Relaxed structures: WSe2

The amount of Pt in WSe2 was varied, by putting it in place of one W atom in cells of 24 and 12 atoms. In each cell the atoms and the lattice relaxed.

Pt substituting for W in WSe2 (P63/mmc), 12.5% Pt, relaxed in r2SCAN+rVV10 (VASP):
24
Lattice="6.7737 -0.0379 -0.0447 -3.4198 5.7201 0.0091 -0.0972 -0.0326 13.174" pbc="T T T"
Se 1.949 0.816 1.425
Se -0.087 3.867 1.59
Se 3.214 3.841 1.664
Se 5.174 1.052 1.783
Pt 0.487 1.934 3.056
W 3.324 1.866 3.306
W -1.825 4.822 3.279
W 1.507 4.807 3.347
Se -0.214 3.594 4.781
Se 3.229 3.837 4.916
Se 1.69 0.902 4.967
Se 4.787 0.823 5.126
Se 3.285 1.844 8.198
Se -0.097 1.857 8.22
Se -1.807 4.718 8.222
Se 1.573 4.697 8.198
W 4.993 0.892 9.84
W 3.278 3.757 9.847
W 1.609 0.913 9.869
W -0.101 3.772 9.872
Se -0.077 1.864 11.533
Se 3.316 1.852 11.507
Se -1.79 4.721 11.53
Se 1.596 4.712 11.517

Pt substituting for W in WSe2 (P63/mmc), 12.5% Pt, relaxed in rev-vdW-DF2 (VASP):
24
Lattice="6.7582 -0.0394 -0.0416 -3.4132 5.7164 0.0118 -0.0913 -0.0229 13.093" pbc="T T T"
Se 1.942 0.813 1.377
Se 3.208 3.828 1.625
Se -0.099 3.869 1.562
Se 5.156 1.05 1.733
Pt 0.474 1.918 3.056
W 3.309 1.855 3.286
W -1.831 4.837 3.265
W 1.514 4.796 3.32
Se -0.214 3.613 4.789
Se 3.222 3.824 4.916
Se 1.697 0.901 4.994
Se 4.793 0.833 5.111
Se -0.09 1.866 8.142
Se 3.285 1.853 8.122
Se -1.797 4.724 8.145
Se 1.575 4.704 8.12
W 1.611 0.921 9.809
W 4.987 0.899 9.782
W -0.096 3.779 9.814
W 3.273 3.764 9.791
Se -0.072 1.87 11.493
Se 3.314 1.858 11.468
Se -1.783 4.724 11.49
Se 1.596 4.716 11.481

Pt substituting for W in WSe2 (P63/mmc), 25% Pt, relaxed in r2SCAN+rVV10 (VASP):
12
Lattice="3.3385 0 0 -1.6693 2.8912 0 0 0 26.2395" pbc="T T T"
Se 1.669 0.964 1.63
Pt 0 1.927 3.28
Se 1.669 0.964 4.93
Se 0 1.927 8.183
W 1.669 0.964 9.839
Se 0 1.927 11.496
Se 1.669 0.964 14.744
W 0 1.927 16.4
Se 1.669 0.964 18.056
Se 0 1.927 21.303
W 1.669 0.964 22.96
Se 0 1.927 24.617

Pt substituting for W in WSe2 (P63/mmc), 25% Pt, relaxed in rev-vdW-DF2 (VASP):
12
Lattice="3.3351 0 0 -1.6676 2.8883 0 0 0 26.0798" pbc="T T T"
Se 1.668 0.963 1.581
Pt 0 1.926 3.26
Se 1.668 0.963 4.939
Se 0 1.926 8.104
W 1.668 0.963 9.781
Se 0 1.926 11.457
Se 1.668 0.963 14.625
W 0 1.926 16.3
Se 1.668 0.963 17.975
Se 0 1.926 21.143
W 1.668 0.963 22.819
Se 0 1.926 24.495
